Relaxed structures: AlCu

Biaxial strain was applied to AlCu in the (10-10) plane. Positive strain is tensile. Indices refer to the conventional cell of the ordered crystal (R-3m). On the cubic axes of the simpler crystal in which Al and Cu aren't told apart, (10-10) is of the type {211}. The atoms and the rest of the lattice relaxed, so that the only stress is the imposed one.

AlCu (R-3m), -0.5% biaxial strain in the (10-10) plane, relaxed in PBE (VASP):
{"group": "C2/m", "cell": {"a": 4.861, "b": 2.775, "c": 8.436, "beta": 100.95}, "sites": [["Al", "4i", 0.1219, 0.5, 0.8602], ["Cu", "4i", 0.1249, 0, 0.3797]]}

AlCu (R-3m), +0.5% biaxial strain in the (10-10) plane, relaxed in PBE (VASP):
{"group": "C2/m", "cell": {"a": 4.801, "b": 2.803, "c": 8.522, "beta": 100.97}, "sites": [["Al", "4i", 0.1181, 0.5, 0.8603], ["Cu", "4i", 0.1285, 0, 0.3798]]}

AlCu (R-3m), +1% biaxial strain in the (10-10) plane, relaxed in PBE (VASP):
{"group": "C2/m", "cell": {"a": 4.775, "b": 2.817, "c": 8.565, "beta": 100.99}, "sites": [["Al", "4i", 0.1164, 0.5, 0.8603], ["Cu", "4i", 0.1303, 0, 0.3798]]}

AlCu (R-3m), +1% biaxial strain in the (10-10) plane, other dimensions held, relaxed in PBE (VASP):
{"group": "C2/m", "cell": {"a": 4.831, "b": 2.817, "c": 8.56, "beta": 100.84}, "sites": [["Al", "4i", 0.1182, 0.5, 0.86], ["Cu", "4i", 0.1281, 0, 0.3798]]}
